Relaxed structures: AgCd2GaS4

In AgCd2GaS4, one Ga atom in 4 was replaced by Ti, Co or Ni. All runs used one cell of 32 atoms, in which the atoms and the lattice relaxed.

AgCd2GaS4 (Pmn21), relaxed in PBE0:
{"group": "Pmn2_1", "cell": {"a": 8.2, "b": 6.943, "c": 6.637}, "sites": [["Ag", "2a", 0, 0.8417, 0.9987], ["Cd", "4b", 0.2473, 0.6753, 0.4958], ["Ga", "2a", 0, 0.1773, 0.4991], ["S", "2a", 0, 0.1817, 0.1547], ["S", "2a", 0, 0.8657, 0.6113], ["S", "4b", 0.2316, 0.3253, 0.6124]]}

Ti substituting for Ga in AgCd2GaS4 (Pmn21), 1 in 4, spin-polarized, relaxed in HSE06:
32
Lattice="0 -6.9867 6.6524 0 6.994 6.6598 -8.1996 0.0036 6.6561" pbc="T T T"
S 0 -1.03 2.6
Ti 0 1.216 3.317
S 0 -5.724 5.64
S 0 1.296 5.673
S -2.198 -2.255 5.897
S -4.089 0.935 5.902
Cd -2.095 -4.696 6.643
Ga -4.102 -1.233 6.657
Ag 0 -1.088 6.682
Cd -2.081 2.268 6.721
Ag 0 5.881 6.676
S -4.115 -1.24 8.947
S -4.084 5.75 8.95
S -1.919 -4.645 9.184
S -6.28 2.346 9.188
S 0 -0.932 9.26
S -1.915 2.246 9.264
Ag -4.047 -5.876 9.985
Cd -6.149 -2.314 10.002
Cd -2.05 -2.237 10.017
Ag -4.153 1.114 9.989
Ga 0 1.231 10.01
Cd -2.05 4.677 10.006
Cd -6.149 4.753 10.021
S -6.002 -2.252 12.553
S -2.205 -2.281 12.569
S -4.11 0.939 12.559
S -5.995 4.71 12.573
Cd -6.104 -4.692 13.299
Ga -4.098 -1.229 13.313
Cd -6.118 2.272 13.377
S -6.285 2.25 15.92

Ti substituting for Ga in AgCd2GaS4 (Pmn21), 1 in 4, spin-polarized, relaxed in PBEsol:
32
Lattice="0 -6.9006 6.5758 0 6.9301 6.6065 -8.0533 0.0147 6.5911" pbc="T T T"
S 0 -1.006 2.527
Ti 0 1.193 3.275
S 0 -5.699 5.601
S 0 1.281 5.595
S -2.11 -2.207 5.845
S -4.018 0.951 5.803
Cd -2.057 -4.627 6.578
Ga -4.029 -1.201 6.586
Ag 0 -1.021 6.61
Ag 0 5.814 6.625
Cd -2.047 2.253 6.673
S -4.04 -1.175 8.873
S -4.014 5.74 8.888
S -1.907 -4.604 9.102
S 0 -0.919 9.119
S -6.146 2.311 9.117
S -1.918 2.234 9.188
Ag -3.973 -5.8 9.878
Cd -6.039 -2.273 9.909
Cd -2.013 -2.211 9.924
Ag -4.081 1.115 9.894
Ga 0 1.22 9.923
Cd -2.014 4.643 9.925
Cd -6.041 4.704 9.939
S -5.944 -2.192 12.436
S -2.126 -2.235 12.45
S -4.036 0.965 12.394
S -5.927 4.68 12.465
Cd -5.996 -4.613 13.169
Ga -4.025 -1.187 13.177
Cd -6.006 2.267 13.264
S -6.135 2.249 15.779

Ti substituting for Ga in AgCd2GaS4 (Pmn21), 1 in 4, spin-polarized, relaxed in r2SCAN:
32
Lattice="0 -6.9629 6.6406 0 6.9745 6.6527 -8.165 0.0058 6.6466" pbc="T T T"
S 0 -1.023 2.578
Ti 0 1.211 3.307
S 0 -5.721 5.634
S 0 1.289 5.657
S -2.177 -2.239 5.891
S -4.072 0.93 5.878
Cd -2.089 -4.68 6.632
Ga -4.084 -1.227 6.646
Ag 0 -1.073 6.676
Cd -2.073 2.254 6.722
Ag 0 5.849 6.668
S -4.099 -1.218 8.931
S -4.066 5.751 8.937
S -1.917 -4.629 9.171
S 0 -0.924 9.234
S -6.248 2.34 9.177
S -1.915 2.238 9.261
Ag -4.022 -5.844 9.968
Cd -6.123 -2.3 9.99
Cd -2.044 -2.225 10.007
Ag -4.143 1.125 9.974
Ga 0 1.227 10.003
Cd -6.121 4.744 10.014
Cd -2.042 4.669 9.996
S -5.988 -2.234 12.538
S -4.093 0.936 12.524
S -2.19 -2.272 12.555
S -5.975 4.696 12.561
Cd -6.076 -4.674 13.279
Ga -4.081 -1.221 13.293
Cd -6.091 2.26 13.369
S -6.25 2.244 15.907

Ti substituting for Ga in AgCd2GaS4 (Pmn21), 1 in 4, spin-polarized, relaxed in PBE0:
32
Lattice="0 -6.9816 6.6485 0 6.9875 6.6545 -8.1936 0.003 6.6515" pbc="T T T"
S 0 -1.032 2.599
Ti 0 1.214 3.314
S 0 -5.719 5.636
S 0 1.296 5.67
S -2.197 -2.254 5.893
S -4.086 0.934 5.899
Cd -2.094 -4.693 6.639
Ga -4.099 -1.232 6.652
Ag 0 -1.088 6.678
Cd -2.08 2.266 6.717
Ag 0 5.875 6.67
S -4.113 -1.241 8.94
S -4.081 5.744 8.943
S -1.918 -4.641 9.177
S -6.276 2.343 9.18
S 0 -0.932 9.253
S -1.913 2.243 9.257
Ag -4.044 -5.872 9.98
Cd -6.144 -2.313 9.996
Cd -2.049 -2.236 10.01
Ag -4.149 1.113 9.983
Ga 0 1.229 10.002
Cd -6.145 4.748 10.013
Cd -2.049 4.672 9.999
S -5.997 -2.251 12.544
S -2.204 -2.28 12.559
S -4.107 0.937 12.551
S -5.99 4.704 12.562
Cd -6.1 -4.69 13.29
Ga -4.094 -1.229 13.304
Cd -6.114 2.269 13.368
S -6.281 2.246 15.908

Co substituting for Ga in AgCd2GaS4 (Pmn21), 1 in 4, spin-polarized, relaxed in HSE06:
32
Lattice="0 -6.9501 6.634 0 6.9522 6.6363 -8.1764 0.0011 6.6351" pbc="T T T"
S 0 -0.912 2.61
Co 0 1.224 3.319
S 0 -5.698 5.618
S 0 1.254 5.567
S -2.189 -2.258 5.883
S -4.09 0.93 5.883
Ga -4.089 -1.234 6.638
Cd -2.071 -4.688 6.667
Ag 0 -1.081 6.654
Cd -2.055 2.233 6.663
Ag 0 5.844 6.675
S -4.089 -1.244 8.926
S -4.087 5.707 8.927
S -1.85 -4.678 9.201
S 0 -0.931 9.218
S -6.327 2.273 9.202
S -1.9 2.259 9.209
Ag -4.054 -5.829 9.945
Ag -4.123 1.122 9.946
Cd -6.158 -2.258 9.969
Cd -2.027 -2.26 9.988
Ga 0 1.23 9.97
Cd -6.149 4.691 9.989
Cd -2.018 4.693 9.97
S -5.988 -2.257 12.518
S -2.188 -2.272 12.535
S -4.087 0.931 12.518
S -5.989 4.679 12.537
Cd -6.105 -4.687 13.302
Ga -4.088 -1.232 13.274
Cd -6.122 2.234 13.298
S -6.277 2.261 15.844

Co substituting for Ga in AgCd2GaS4 (Pmn21), 1 in 4, spin-polarized, relaxed in PBEsol:
32
Lattice="0 -6.8375 6.5426 0 6.8761 6.583 -8.0337 0.0193 6.5628" pbc="T T T"
S 0 -0.86 2.524
Co 0 1.216 3.277
S 0 1.225 5.479
S 0 -5.642 5.576
S -2.101 -2.195 5.816
S -4.018 0.957 5.772
Cd -2.039 -4.601 6.611
Ga -4.015 -1.189 6.556
Ag 0 -1.006 6.587
Cd -2.002 2.206 6.607
Ag 0 5.763 6.629
S -4.018 -1.162 8.839
S -4.016 5.695 8.86
S -1.844 -4.629 9.114
S 0 -0.917 9.085
S -6.19 2.228 9.134
S -1.898 2.254 9.124
Ag -3.986 -5.712 9.81
Cd -6.073 -2.188 9.849
Ag -4.048 1.145 9.83
Cd -2.002 -2.238 9.875
Ga 0 1.223 9.882
Cd -6.032 4.619 9.895
Cd -1.961 4.669 9.869
S -4.015 0.977 12.335
S -5.933 -2.175 12.379
S -2.115 -2.208 12.399
S -5.919 4.649 12.419
Ga -4.019 -1.17 13.119
Cd -5.995 -4.582 13.174
Cd -6.032 2.225 13.17
S -6.135 2.273 15.687

Co substituting for Ga in AgCd2GaS4 (Pmn21), 1 in 4, spin-polarized, relaxed in r2SCAN:
32
Lattice="0 -6.9088 6.6112 0 6.9313 6.6348 -8.1465 0.0112 6.623" pbc="T T T"
S 0 -0.89 2.577
Co 0 1.225 3.314
S 0 1.245 5.548
S 0 -5.678 5.608
S -2.168 -2.229 5.869
S -4.075 0.937 5.853
Ga -4.072 -1.216 6.622
Ag 0 -1.056 6.647
Cd -2.066 -4.66 6.661
Cd -2.041 2.217 6.664
Ag 0 5.802 6.676
S -4.074 -1.207 8.904
S -4.072 5.713 8.916
S -1.852 -4.654 9.186
S 0 -0.915 9.195
S -6.295 2.266 9.198
S -1.897 2.262 9.204
Ag -4.033 -5.767 9.908
Cd -6.145 -2.221 9.943
Ag -4.114 1.153 9.919
Cd -2.026 -2.244 9.968
Ga 0 1.235 9.965
Cd -6.12 4.676 9.98
Cd -2.001 4.699 9.955
S -5.978 -2.218 12.492
S -2.177 -2.247 12.514
S -4.071 0.948 12.475
S -5.97 4.673 12.526
Ga -4.074 -1.205 13.245
Cd -6.08 -4.649 13.284
Cd -6.105 2.228 13.287
S -6.249 2.273 15.827

Co substituting for Ga in AgCd2GaS4 (Pmn21), 1 in 4, spin-polarized, relaxed in PBE0:
32
Lattice="0 -6.9434 6.6294 0 6.9457 6.6318 -8.1708 0.0011 6.6306" pbc="T T T"
S 0 -0.912 2.61
Co 0 1.222 3.317
S 0 -5.691 5.612
S 0 1.255 5.563
S -2.188 -2.256 5.879
S -4.087 0.929 5.88
Ga -4.086 -1.233 6.634
Cd -2.069 -4.684 6.662
Ag 0 -1.08 6.65
Cd -2.054 2.232 6.659
Ag 0 5.839 6.671
S -4.086 -1.245 8.919
S -4.085 5.7 8.92
S -1.848 -4.673 9.194
S 0 -0.929 9.212
S -6.323 2.272 9.195
S -1.898 2.258 9.202
Ag -4.051 -5.825 9.94
Ag -4.12 1.12 9.941
Cd -6.153 -2.256 9.963
Cd -2.025 -2.257 9.981
Ga 0 1.23 9.962
Cd -6.146 4.687 9.983
Cd -2.018 4.688 9.964
S -5.983 -2.255 12.509
S -2.187 -2.27 12.526
S -4.084 0.93 12.511
S -5.984 4.675 12.528
Cd -6.102 -4.683 13.292
Ga -4.085 -1.231 13.264
Cd -6.116 2.233 13.29
S -6.273 2.259 15.833

Ni substituting for Ga in AgCd2GaS4 (Pmn21), 1 in 4, spin-polarized, relaxed in HSE06:
32
Lattice="0 -6.9357 6.6282 0 6.9361 6.6286 -8.1797 0.0002 6.6284" pbc="T T T"
S 0 -0.886 2.586
Ni 0 1.232 3.31
S 0 1.252 5.541
S 0 -5.679 5.608
S -2.189 -2.258 5.884
S -4.093 0.932 5.886
Ga -4.089 -1.232 6.634
Ag 0 -1.064 6.634
Cd -2.049 2.236 6.643
Cd -2.065 -4.684 6.678
Ag 0 5.84 6.664
S -4.088 -1.257 8.922
S -4.091 5.679 8.922
S -1.863 -4.701 9.217
S 0 -0.934 9.199
S -6.317 2.235 9.217
S -1.896 2.26 9.191
Ag -4.075 -5.824 9.941
Ag -4.104 1.112 9.941
Cd -2.021 -2.269 9.973
Cd -6.173 -2.242 9.965
Ga 0 1.227 9.953
Cd -6.159 4.667 9.973
Cd -2.007 4.693 9.966
S -5.99 -2.258 12.512
S -2.186 -2.259 12.518
S -4.086 0.932 12.514
S -5.993 4.676 12.518
Cd -6.114 -4.684 13.306
Ga -4.09 -1.232 13.263
Cd -6.13 2.237 13.272
S -6.283 2.26 15.82

Ni substituting for Ga in AgCd2GaS4 (Pmn21), 1 in 4, spin-polarized, relaxed in PBEsol:
32
Lattice="0 -6.8643 6.5545 0 6.8668 6.5571 -8.0206 0.0013 6.5558" pbc="T T T"
S 0 -0.861 2.51
Ni 0 1.205 3.269
S 0 1.185 5.464
S 0 -5.66 5.575
S -2.101 -2.225 5.818
S -4.018 0.936 5.773
Cd -2.029 -4.622 6.63
Ga -4.008 -1.21 6.557
Ag 0 -1.025 6.585
Cd -1.993 2.2 6.575
Ag 0 5.775 6.6
S -4.01 -1.193 8.841
S -4.011 5.673 8.842
S -1.842 -4.668 9.132
S 0 -0.938 9.073
S -6.178 2.197 9.133
S -1.899 2.236 9.098
Ag -3.981 -5.746 9.823
Cd -6.07 -2.214 9.848
Ag -4.04 1.12 9.825
Cd -1.951 4.651 9.849
Cd -1.991 -2.27 9.865
Ga 0 1.207 9.856
Cd -6.03 4.595 9.866
S -4.003 0.938 12.329
S -5.919 -2.224 12.374
S -2.106 -2.24 12.388
S -5.915 4.625 12.389
Ga -4.012 -1.209 13.113
Cd -6.027 2.201 13.13
Cd -5.991 -4.621 13.185
S -6.122 2.237 15.654

Ni substituting for Ga in AgCd2GaS4 (Pmn21), 1 in 4, spin-polarized, relaxed in r2SCAN:
32
Lattice="0 -6.914 6.6154 0 6.9135 6.6148 -8.1399 -0.0003 6.6151" pbc="T T T"
S 0 -0.876 2.558
Ni 0 1.223 3.301
S 0 1.224 5.521
S 0 -5.676 5.602
S -2.168 -2.247 5.874
S -4.076 0.924 5.854
Ga -4.069 -1.228 6.62
Ag 0 -1.052 6.634
Cd -2.034 2.214 6.634
Cd -2.058 -4.67 6.678
Ag 0 5.805 6.654
S -4.069 -1.233 8.903
S -4.071 5.681 8.903
S -1.859 -4.69 9.206
S 0 -0.931 9.175
S -6.281 2.224 9.206
S -1.895 2.25 9.179
Ag -4.044 -5.782 9.912
Cd -6.151 -2.228 9.943
Ag -4.096 1.132 9.912
Ga 0 1.22 9.941
Cd -1.989 4.686 9.943
Cd -2.016 -2.268 9.955
Cd -6.124 4.646 9.955
S -2.169 -2.257 12.499
S -5.972 -2.248 12.489
S -4.064 0.924 12.469
S -5.971 4.656 12.499
Ga -4.071 -1.228 13.236
Cd -6.106 2.214 13.249
Cd -6.082 -4.67 13.293
S -6.245 2.249 15.794

Ni substituting for Ga in AgCd2GaS4 (Pmn21), 1 in 4, spin-polarized, relaxed in PBE0:
32
Lattice="0 -6.9291 6.6238 0 6.9301 6.6249 -8.1735 0.0005 6.6243" pbc="T T T"
S 0 -0.886 2.584
Ni 0 1.229 3.31
S 0 1.253 5.539
S 0 -5.672 5.603
S -2.189 -2.256 5.88
S -4.09 0.931 5.883
Ga -4.086 -1.231 6.63
Ag 0 -1.065 6.63
Cd -2.049 2.235 6.641
Cd -2.063 -4.68 6.673
Ag 0 5.834 6.658
S -4.085 -1.256 8.915
S -4.089 5.673 8.916
S -1.859 -4.696 9.21
S 0 -0.931 9.194
S -6.315 2.234 9.211
S -1.894 2.259 9.186
Ag -4.072 -5.818 9.936
Ag -4.102 1.111 9.936
Ga 0 1.227 9.947
Cd -2.019 -2.266 9.967
Cd -6.167 -2.239 9.96
Cd -6.155 4.664 9.967
Cd -2.006 4.69 9.96
S -5.985 -2.256 12.504
S -2.186 -2.257 12.509
S -4.083 0.931 12.508
S -5.988 4.672 12.509
Cd -6.11 -4.679 13.297
Ga -4.087 -1.23 13.254
Cd -6.125 2.236 13.265
S -6.279 2.26 15.81
